Relaxed structures: CoCu5Al4

Films of CoCu5Al4 with (010) faces were cut to different thicknesses. Each has the bulk's composition, and bare surfaces. Indices refer to the conventional cell of the ordered crystal (C2/m). The in-plane lattice was held at the bulk's, and all atoms relaxed.

CoCu5Al4 (C2/m), spin-polarized, relaxed in PBEsol:
{"group": "C2/m", "cell": {"a": 11.862, "b": 3.965, "c": 6.809, "beta": 124.98}, "sites": [["Al", "4i", 0.1096, 0.5, 0.2532], ["Al", "4i", 0.1398, 0, 0.8287], ["Co", "2d", 0, 0.5, 0.5], ["Cu", "2a", 0, 0, 0], ["Cu", "4i", 0.1177, 0, 0.4588], ["Cu", "4i", 0.2462, 0.5, 0.7327]]}

The (010) surface of CoCu5Al4 (C2/m), 4.0 Å film, spin-polarized, relaxed in r2SCAN:
20
Lattice="9.7578 0.0259 0 0.0117 6.8077 0 0 0 14.9824" pbc="T T F"
Cu 6.02 1.104 6.353
Cu 4.885 3.417 6.41
Cu 3.75 5.729 6.353
Al 8.695 1.007 6.481
Cu 7.346 3.217 6.536
Cu 2.424 3.617 6.536
Al 1.075 5.826 6.481
Co 0.006 3.404 6.642
Al 3.511 1.386 6.714
Al 6.259 5.448 6.714
Co 4.879 0.013 8.34
Al 1.374 2.031 8.268
Al 8.396 4.802 8.268
Cu 7.297 0.226 8.446
Cu 2.473 6.608 8.446
Al 5.948 2.436 8.502
Al 3.822 4.398 8.502
Cu 0 0 8.572
Cu 8.623 2.339 8.629
Cu 1.147 4.495 8.629

The (010) surface of CoCu5Al4 (C2/m), 4.0 Å film, spin-polarized, relaxed in PBEsol:
20
Lattice="9.72 -0.0001 0 -0.0065 6.8091 0 0 0 14.9824" pbc="T T F"
Cu 6.123 1.125 6.323
Cu 3.591 5.684 6.323
Cu 4.857 3.404 6.379
Al 8.755 1.107 6.49
Al 0.958 5.702 6.49
Cu 7.311 3.258 6.571
Cu 2.403 3.551 6.571
Al 3.54 1.382 6.752
Al 6.174 5.427 6.752
Co -0.003 3.405 6.872
Co 4.86 0 8.11
Al 1.317 2.023 8.23
Al 8.397 4.786 8.23
Cu 7.266 0.146 8.412
Cu 2.447 6.663 8.412
Al 5.822 2.297 8.493
Al 3.892 4.512 8.493
Cu 0 0 8.604
Cu 8.454 2.279 8.66
Cu 1.259 4.53 8.66

The (010) surface of CoCu5Al4 (C2/m), 5.9 Å film, spin-polarized, relaxed in r2SCAN:
30
Lattice="9.7578 0.0259 0 0.0117 6.8077 0 0 0 16.9648" pbc="T T F"
Cu 6.038 1.038 6.438
Al 8.641 0.963 6.372
Cu 4.885 3.417 6.399
Cu 3.732 5.796 6.438
Al 1.128 5.871 6.372
Cu 7.322 3.193 6.57
Co 0.006 3.404 6.633
Cu 2.448 3.641 6.57
Al 3.564 1.439 6.9
Al 6.205 5.395 6.9
Cu 0 0 8.482
Co 4.879 0.013 8.482
Cu 7.328 0.128 8.482
Al 1.39 2.17 8.482
Cu 8.628 2.231 8.482
Al 5.885 2.384 8.482
Al 3.885 4.45 8.482
Cu 1.141 4.603 8.482
Al 8.38 4.664 8.482
Cu 2.442 6.706 8.482
Al 3.564 1.439 10.065
Al 6.205 5.395 10.065
Co 0.006 3.404 10.332
Cu 7.322 3.193 10.394
Cu 2.448 3.641 10.394
Cu 6.038 1.038 10.527
Cu 3.732 5.796 10.527
Al 8.641 0.963 10.592
Cu 4.885 3.417 10.566
Al 1.128 5.871 10.592

The (010) surface of CoCu5Al4 (C2/m), 5.9 Å film, spin-polarized, relaxed in PBEsol:
30
Lattice="9.72 -0.0001 0 -0.0065 6.8091 0 0 0 16.9648" pbc="T T F"
Al 8.719 1.041 6.35
Al 0.994 5.768 6.35
Cu 4.857 3.404 6.392
Cu 6.094 1.068 6.46
Cu 3.62 5.741 6.46
Cu 7.311 3.246 6.559
Cu 2.403 3.563 6.559
Co -0.003 3.405 6.799
Al 3.567 1.396 6.877
Al 6.146 5.413 6.877
Cu 0 0 8.482
Co 4.86 0 8.482
Cu 7.3 0.061 8.482
Al 1.305 2.167 8.482
Cu 8.454 2.18 8.482
Al 5.837 2.381 8.482
Al 3.877 4.428 8.482
Cu 1.26 4.629 8.482
Al 8.409 4.642 8.482
Cu 2.414 6.748 8.482
Al 3.567 1.396 10.088
Al 6.146 5.413 10.088
Co -0.003 3.405 10.166
Cu 7.311 3.246 10.406
Cu 2.403 3.563 10.406
Cu 6.094 1.068 10.505
Cu 3.62 5.741 10.505
Al 8.719 1.041 10.615
Cu 4.857 3.404 10.573
Al 0.994 5.768 10.615

The (010) surface of CoCu5Al4 (C2/m), 7.9 Å film, spin-polarized, relaxed in r2SCAN:
40
Lattice="9.7578 0.0259 0 0.0117 6.8077 0 0 0 18.9472" pbc="T T F"
Al 8.627 0.948 6.363
Cu 6.031 1.023 6.424
Cu 4.885 3.417 6.366
Cu 3.738 5.81 6.424
Al 1.143 5.885 6.363
Cu 7.33 3.184 6.54
Cu 2.439 3.649 6.54
Co 0.006 3.404 6.705
Al 3.539 1.441 6.912
Al 6.23 5.393 6.912
Cu 0 0 8.428
Al 5.884 2.417 8.421
Al 3.886 4.416 8.421
Co 4.879 0.013 8.493
Cu 7.322 0.122 8.504
Cu 8.562 2.272 8.503
Cu 1.208 4.562 8.503
Cu 2.447 6.711 8.504
Al 1.331 2.131 8.639
Al 8.438 4.703 8.639
Al 3.554 1.286 10.308
Al 6.216 5.547 10.308
Cu 6.081 1.171 10.444
Cu 7.321 3.32 10.443
Cu 2.449 3.513 10.443
Cu 3.689 5.663 10.444
Al 8.759 1.025 10.526
Co 0.006 3.404 10.454
Cu 4.885 3.417 10.519
Al 1.011 5.808 10.526
Al 1.346 1.976 12.035
Al 8.424 4.857 12.035
Co 4.879 0.013 12.242
Cu 7.312 0.258 12.407
Cu 2.457 6.575 12.407
Cu 8.611 2.419 12.523
Cu 1.158 4.414 12.523
Cu 0 0 12.581
Al 6.016 2.494 12.584
Al 3.754 4.339 12.584

The (010) surface of CoCu5Al4 (C2/m), 7.9 Å film, spin-polarized, relaxed in PBEsol:
40
Lattice="9.72 -0.0001 0 -0.0065 6.8091 0 0 0 18.9472" pbc="T T F"
Cu 4.857 3.404 6.319
Cu 6.094 1.057 6.42
Al 8.737 1.094 6.393
Al 0.976 5.715 6.393
Cu 3.619 5.752 6.42
Cu 7.336 3.244 6.564
Cu 2.378 3.565 6.564
Al 3.562 1.417 6.891
Co -0.003 3.405 6.898
Al 6.151 5.392 6.891
Cu 0 0 8.443
Co 4.86 0 8.435
Al 5.836 2.434 8.39
Al 3.877 4.375 8.39
Cu 7.299 0.052 8.452
Cu 2.414 6.757 8.452
Al 1.27 2.151 8.629
Cu 8.425 2.23 8.597
Cu 1.289 4.579 8.597
Al 8.444 4.658 8.629
Al 3.587 1.254 10.319
Al 6.127 5.555 10.319
Cu 6.152 1.175 10.351
Cu 3.561 5.634 10.351
Co -0.003 3.405 10.512
Cu 4.857 3.404 10.504
Cu 7.278 3.352 10.495
Cu 2.436 3.457 10.495
Al 8.741 0.97 10.558
Al 0.973 5.839 10.558
Co 4.86 0 12.049
Al 1.294 1.987 12.057
Al 8.419 4.822 12.057
Cu 7.241 0.161 12.384
Cu 2.473 6.648 12.384
Cu 8.482 2.347 12.528
Cu 1.231 4.462 12.528
Cu 0 0 12.628
Al 5.84 2.31 12.554
Al 3.874 4.499 12.554
